Crystal record: CoIrRu16 (C2/m)

CoIrRu16 was built from IrCu8 (I4/mmm) by replacing Cu by Ru, then replacing 50% of the Ir by Co in an ordered pattern.

The geometry is from r2SCAN (VASP, 450 eV cutoff) under symmetry constraints. Values from the machine-learned potential PET-OMat-S follow a separate relaxation.

Computing times, on virtual CPUs of a shared Intel Xeon server
Method | k-points | One run
r2SCAN (VASP) | 5×5×4 | not given
r2SCAN (GPAW) | 5×5×4 | 47 min on 8 CPUs
v2-sregTM (VASP) | 5×5×4 | not given
rSCAN (VASP) | 5×5×4 | not given
PET-OMat-S | n/a | under 1 s on 1 CPU
One run is the wall time to compute the 18-atom cell from scratch, at fixed geometry with those k-points, plus any analysis of its bands, orbitals and charges, which differs between methods.

The properties listed below are for a state with no moment on Co. The density of states is a broadened average over interpolated bands, and can be 20% or more from the value at the Fermi level itself.

Formation energy (eV/atom): r2SCAN gives 0.117, PET-OMat-S gives 0.105
Volume per atom (Å³): r2SCAN gives 13.46, PET-OMat-S gives 13.69
Bulk modulus (GPa): PET-OMat-S gives 288
Density of states within 0.4 eV of E_F (states/eV per atom): r2SCAN gives 1.05

It has no band gap in r2SCAN, and the states at the Fermi level are mainly Ru d.

At 0 K, PET-OMat-S finds no imaginary vibration in a supercell of 72 atoms. In r2SCAN it is unstable against its elements.

Monoclinic, C2/m (No. 12), with a = 8.858 Å, b = 8.011 Å, c = 7.554 Å, β = 115.3°
Ru 8j (0.335, 0.334, 0.164), 8j (0.167, 0.167, 0.330), 4g (0, 0.332, 0), 4h (0, 0.334, 1/2), 4i (0.330, 0, 0.165), 4i (0.664, 0, 0.333)
Co 2a (0, 0, 0)
Ir 2c (0, 0, 1/2)